Relaxed structures: Bi2SO6

In Bi2SO6, one S atom in 4 was replaced by V, Se or Te. All runs used one cell of 36 atoms, in which the atoms and the lattice relaxed.

Bi2SO6 (C2/c), relaxed in r2SCAN:
{"group": "C2/c", "cell": {"a": 14.237, "b": 4.223, "c": 8.187, "beta": 106.66}, "sites": [["Bi", "8f", 0.1678, 0.01, 0.5835], ["O", "8f", 0.008, 0.2455, 0.4005], ["O", "8f", 0.09, 0.3562, 0.7832], ["O", "8f", 0.2479, 0.4744, 0.6221], ["S", "4e", 0, 0.4496, 0.25]]}

Bi2SO6 (C2/c), relaxed in PBEsol:
{"group": "C2/c", "cell": {"a": 14.194, "b": 4.205, "c": 8.159, "beta": 106.75}, "sites": [["Bi", "8f", 0.1674, 0.0033, 0.5832], ["O", "8f", 0.0055, 0.2436, 0.401], ["O", "8f", 0.091, 0.3546, 0.7876], ["O", "8f", 0.2473, 0.4784, 0.6222], ["S", "4e", 0, 0.4497, 0.25]]}

Bi2SO6 (C2/c), relaxed in r2SCAN+D3(BJ)-ATM:
{"group": "C2/c", "cell": {"a": 14.197, "b": 4.211, "c": 8.164, "beta": 106.68}, "sites": [["Bi", "8f", 0.1677, 0.0083, 0.5833], ["O", "8f", 0.0076, 0.2451, 0.4007], ["O", "8f", 0.0902, 0.3557, 0.7839], ["O", "8f", 0.2478, 0.4746, 0.622], ["S", "4e", 0, 0.4498, 0.25]]}

V substituting for S in Bi2SO6 (C2/c), 1 in 4, relaxed in r2SCAN:
36
Lattice="-6.991 2.1846 0.042 -0.0143 8.6914 0.0082 2.3825 -4.3574 -7.8818" pbc="T T T"
O 1.963 -3.375 -7.242
Bi -2.457 -2.272 -7.21
O 1.984 1.066 -7.115
Bi -2.514 2.084 -7.118
O -1.498 0.165 -6.902
O -1.37 4.547 -6.844
O 0.597 2.797 -6.184
O 0.334 -1.475 -6.104
V 1.774 -2.351 -5.898
S 1.771 1.94 -5.93
O -3.854 0.831 -5.614
O -3.997 4.911 -5.634
O -1.898 2.377 -4.876
O -2.08 6.666 -4.867
Bi -0.939 -0.133 -4.693
O -5.475 3.259 -4.707
Bi -0.923 4.303 -4.537
O -5.38 7.465 -4.511
Bi -3.572 2.182 -3.324
O 0.888 -1.118 -3.173
Bi -3.687 6.669 -3.235
O 0.85 3.232 -3.104
O -2.685 -0.081 -2.999
O -2.572 4.167 -2.949
O -0.599 5.902 -2.25
O -0.611 1.553 -2.204
S -6.398 4.543 -1.883
S -6.384 8.897 -1.941
O -5.211 3.712 -1.626
O -5.204 8.059 -1.649
O -3.241 6.334 -0.957
O -3.181 2.039 -0.942
O -6.629 9.771 -0.768
Bi -2.221 4.423 -0.676
O -6.645 5.429 -0.71
Bi -2.146 8.815 -0.593

V substituting for S in Bi2SO6 (C2/c), 1 in 4, relaxed in PBEsol:
36
Lattice="-6.9729 2.1466 0.0477 -0.0023 8.5786 0.0063 2.3786 -4.2959 -7.8365" pbc="T T T"
O 2.056 -3.352 -7.189
Bi -2.476 -2.189 -7.177
O 2.019 1.043 -7.08
Bi -2.483 2.128 -7.081
O -1.526 0.134 -6.88
O -1.395 4.436 -6.824
O 0.597 2.778 -6.18
O 0.359 -1.436 -6.14
S 1.772 1.921 -5.894
V -5.184 -0.173 -5.813
O -3.976 4.854 -5.563
O -3.821 0.811 -5.5
O -1.85 2.318 -4.835
O -2.035 6.54 -4.847
Bi -0.941 -0.092 -4.654
O -5.491 3.201 -4.665
Bi -0.904 4.312 -4.516
O -5.418 7.349 -4.484
Bi -3.561 2.122 -3.321
O 0.917 -1.077 -3.175
Bi -3.669 6.498 -3.206
O 0.874 3.2 -3.084
O -2.653 -0.095 -2.95
O -2.6 4.172 -2.941
O -0.587 5.813 -2.292
O -0.621 1.517 -2.213
S -6.392 4.478 -1.856
S -6.357 8.774 -1.945
O -5.2 3.648 -1.569
O -5.171 7.942 -1.621
O -3.159 2.035 -0.934
O -3.183 6.307 -0.919
O -6.645 9.644 -0.768
O -6.676 5.37 -0.687
Bi -2.21 4.299 -0.637
Bi -2.123 8.644 -0.598

V substituting for S in Bi2SO6 (C2/c), 1 in 4, relaxed in r2SCAN+D3(BJ)-ATM:
36
Lattice="-6.9764 2.1656 0.0437 -0.0105 8.6279 0.0084 2.3779 -4.3248 -7.8535" pbc="T T T"
O 1.985 -3.355 -7.216
Bi -2.457 -2.236 -7.189
O 1.986 1.054 -7.091
Bi -2.503 2.093 -7.091
O -1.502 0.159 -6.881
O -1.376 4.5 -6.822
O 0.593 2.783 -6.172
O 0.335 -1.466 -6.097
V 1.776 -2.335 -5.875
S 1.764 1.927 -5.909
O -3.84 0.826 -5.569
O -3.991 4.876 -5.602
O -1.879 2.354 -4.85
O -2.06 6.598 -4.842
Bi -0.938 -0.117 -4.666
O -5.478 3.229 -4.687
Bi -0.917 4.3 -4.524
O -5.377 7.398 -4.492
Bi -3.566 2.154 -3.321
O 0.895 -1.103 -3.169
Bi -3.674 6.582 -3.218
O 0.867 3.213 -3.091
O -2.677 -0.089 -2.979
O -2.589 4.168 -2.947
O -0.593 5.857 -2.252
O -0.611 1.543 -2.206
S -6.383 4.509 -1.872
S -6.365 8.83 -1.937
O -5.201 3.674 -1.605
O -5.186 7.994 -1.639
O -3.223 6.299 -0.95
O -3.169 2.029 -0.937
O -6.617 9.702 -0.766
Bi -2.216 4.365 -0.664
O -6.637 5.395 -0.703
Bi -2.136 8.729 -0.593

Se substituting for S in Bi2SO6 (C2/c), 1 in 4, relaxed in r2SCAN:
36
Lattice="-7.1309 2.1348 -0.0125 0.0024 8.5476 0.0016 2.3641 -4.2746 -7.8738" pbc="T T T"
O 2.086 -3.308 -7.188
Bi -2.561 -2.257 -7.241
Bi -2.54 2.127 -7.214
O 1.94 1.059 -7.104
O -1.498 0.186 -6.904
O -1.516 4.368 -6.94
O 0.417 -1.487 -6.215
O 0.584 2.798 -6.151
Se -5.335 -0.197 -5.917
S 1.75 1.925 -5.909
O -4.136 4.825 -5.682
O -4.029 0.747 -5.604
O -2.015 2.259 -4.891
O -2.134 6.568 -4.911
O -5.633 3.197 -4.746
Bi -1.057 -0.046 -4.624
Bi -1.008 4.189 -4.556
O -5.57 7.375 -4.613
Bi -3.753 2.221 -3.26
Bi -3.739 6.462 -3.284
O 0.876 -1.076 -3.156
O 0.748 3.207 -3.147
O -2.74 -0.117 -2.975
O -2.663 4.147 -2.978
O -0.615 1.48 -2.2
O -0.61 5.828 -2.228
S 0.562 2.341 -1.955
S -6.506 8.741 -1.991
O -5.331 3.696 -1.741
O -5.335 7.876 -1.732
O -3.272 1.985 -1.002
O -3.219 6.319 -0.939
O -6.802 5.339 -0.787
O -6.708 9.604 -0.8
Bi -2.198 8.588 -0.707
Bi -2.2 4.372 -0.631

Se substituting for S in Bi2SO6 (C2/c), 1 in 4, relaxed in PBEsol:
36
Lattice="-7.1204 2.1167 -0.009 0.0015 8.4716 0.0003 2.3652 -4.2357 -7.8344" pbc="T T T"
O 2.111 -3.29 -7.162
Bi -2.545 -2.167 -7.198
Bi -2.548 2.13 -7.187
O 2.014 1.031 -7.065
O -1.531 0.132 -6.888
O -1.504 4.328 -6.887
O 0.417 -1.439 -6.224
O 0.577 2.751 -6.16
Se -5.335 -0.19 -5.885
S 1.762 1.901 -5.877
O -4.131 4.81 -5.601
O -4.007 0.733 -5.537
O -2.019 2.226 -4.867
O -2.088 6.469 -4.881
O -5.643 3.149 -4.708
Bi -1.042 -0.007 -4.583
Bi -1.007 4.205 -4.551
O -5.631 7.299 -4.588
Bi -3.751 2.163 -3.255
Bi -3.741 6.363 -3.26
O 0.889 -1.049 -3.156
O 0.823 3.187 -3.127
O -2.729 -0.093 -2.961
O -2.692 4.144 -2.961
O -0.609 5.75 -2.26
O -0.618 1.476 -2.227
S -6.51 8.67 -1.984
S 0.575 2.318 -1.942
O -5.324 3.63 -1.677
O -5.32 7.827 -1.69
O -3.232 2.015 -0.979
O -3.218 6.272 -0.95
O -6.816 5.303 -0.768
O -6.766 9.537 -0.799
Bi -2.183 8.484 -0.689
Bi -2.195 4.278 -0.642

Se substituting for S in Bi2SO6 (C2/c), 1 in 4, relaxed in r2SCAN+D3(BJ)-ATM:
36
Lattice="-7.1191 2.1222 -0.012 0.0026 8.4977 0.0013 2.3608 -4.2493 -7.845" pbc="T T T"
O 2.091 -3.292 -7.164
Bi -2.552 -2.216 -7.214
Bi -2.541 2.124 -7.192
O 1.955 1.045 -7.078
O -1.509 0.169 -6.884
O -1.511 4.344 -6.912
O 0.416 -1.474 -6.202
O 0.584 2.779 -6.141
Se -5.329 -0.196 -5.895
S 1.75 1.91 -5.887
O -4.022 0.742 -5.574
O -4.13 4.8 -5.645
O -2.009 2.243 -4.873
O -2.12 6.517 -4.89
O -5.634 3.17 -4.726
Bi -1.052 -0.03 -4.6
O -5.577 7.328 -4.595
Bi -1.006 4.186 -4.546
Bi -3.746 2.192 -3.254
Bi -3.736 6.406 -3.27
O 0.883 -1.063 -3.147
O 0.764 3.193 -3.136
O -2.738 -0.109 -2.965
O -2.665 4.132 -2.967
O -0.612 1.47 -2.203
O -0.609 5.792 -2.232
S -6.497 8.693 -1.984
S 0.564 2.328 -1.948
O -5.321 3.669 -1.719
O -5.326 7.832 -1.717
O -3.255 1.988 -0.994
O -3.214 6.284 -0.938
O -6.8 5.313 -0.781
O -6.711 9.554 -0.797
Bi -2.191 8.524 -0.698
Bi -2.197 4.324 -0.633

Te substituting for S in Bi2SO6 (C2/c), 1 in 4, relaxed in r2SCAN:
36
Lattice="-7.1307 2.1703 -0.026 0.0205 8.7503 0.0124 2.3389 -4.3809 -7.9036" pbc="T T T"
O 2.123 -3.507 -7.298
Bi -2.591 -2.438 -7.304
Bi -2.516 2.259 -7.2
O 1.847 1.089 -7.135
O -1.509 4.436 -6.988
O -1.499 0.319 -6.913
O 0.238 -1.503 -6.279
O 0.617 2.909 -6.148
Te -5.32 -0.184 -5.968
S 1.724 1.965 -5.926
O -4.107 4.818 -5.748
O -3.926 0.906 -5.583
O -2.266 6.829 -4.989
O -1.944 2.332 -4.893
O -5.684 3.278 -4.782
Bi -1.131 -0.055 -4.71
Bi -0.975 4.216 -4.487
O -5.506 7.437 -4.544
Bi -3.732 6.654 -3.29
O 0.944 -1.173 -3.205
Bi -3.746 2.318 -3.235
O 0.677 3.271 -3.101
O -2.798 -0.133 -2.989
O -2.609 4.196 -2.969
O -0.598 5.991 -2.268
O -0.614 1.471 -2.193
S -6.464 8.893 -2.043
S 0.524 2.37 -1.918
O -5.334 3.805 -1.754
O -5.34 7.977 -1.754
O -3.301 1.953 -1.05
O -3.169 6.516 -0.89
O -6.645 9.766 -0.853
O -6.859 5.384 -0.752
Bi -2.173 8.779 -0.757
Bi -2.22 4.571 -0.589

Te substituting for S in Bi2SO6 (C2/c), 1 in 4, relaxed in PBEsol:
36
Lattice="-7.1332 2.1435 -0.0213 0.0129 8.6175 0.0066 2.3494 -4.3113 -7.8386" pbc="T T T"
O 2.149 -3.463 -7.243
Bi -2.567 -2.297 -7.225
Bi -2.533 2.228 -7.172
O 1.919 1.048 -7.085
O -1.562 0.23 -6.893
O -1.496 4.394 -6.899
O 0.242 -1.425 -6.271
O 0.593 2.838 -6.14
Te -5.332 -0.159 -5.907
S 1.735 1.927 -5.882
O -4.121 4.794 -5.654
O -3.898 0.893 -5.5
O -2.185 6.647 -4.916
O -1.957 2.294 -4.848
O -5.694 3.208 -4.726
Bi -1.115 -0.009 -4.636
Bi -0.983 4.237 -4.495
O -5.59 7.311 -4.508
O 0.957 -1.13 -3.206
Bi -3.745 2.247 -3.239
Bi -3.742 6.491 -3.249
O 0.735 3.229 -3.073
O -2.785 -0.1 -2.97
O -2.665 4.205 -2.96
O -0.594 5.87 -2.295
O -0.625 1.449 -2.195
S -6.478 8.774 -2.035
S 0.535 2.33 -1.897
O -5.341 3.712 -1.684
O -5.327 7.885 -1.717
O -3.244 2.01 -1.008
O -3.189 6.409 -0.918
O -6.706 9.654 -0.855
O -6.878 5.324 -0.718
Bi -2.163 8.633 -0.729
Bi -2.229 4.408 -0.61

Te substituting for S in Bi2SO6 (C2/c), 1 in 4, relaxed in r2SCAN+D3(BJ)-ATM:
36
Lattice="-7.1223 2.153 -0.0219 0.0188 8.6754 0.0119 2.3413 -4.3434 -7.8693" pbc="T T T"
O 2.137 -3.481 -7.268
Bi -2.57 -2.375 -7.269
Bi -2.518 2.244 -7.178
O 1.859 1.069 -7.106
O -1.5 4.408 -6.952
O -1.519 0.287 -6.889
O 0.237 -1.487 -6.263
O 0.615 2.884 -6.135
Te -5.314 -0.179 -5.937
S 1.722 1.943 -5.9
O -4.105 4.779 -5.7
O -3.917 0.903 -5.548
O -2.24 6.741 -4.95
O -1.936 2.313 -4.868
O -5.693 3.239 -4.755
Bi -1.124 -0.041 -4.673
Bi -0.976 4.215 -4.483
O -5.515 7.368 -4.52
Bi -3.73 6.567 -3.269
O -6.167 0.999 -3.216
Bi -3.735 2.284 -3.233
O 0.686 3.25 -3.09
O -2.796 -0.123 -2.977
O -2.615 4.184 -2.96
O -0.596 5.941 -2.265
O -0.609 1.451 -2.191
S -6.455 8.822 -2.029
S 0.526 2.351 -1.911
O -5.325 3.773 -1.729
O -5.331 7.906 -1.737
O -3.273 1.965 -1.038
O -3.171 6.455 -0.891
O -6.639 9.694 -0.842
O -6.861 5.347 -0.741
Bi -2.165 8.693 -0.745
Bi -2.224 4.496 -0.591
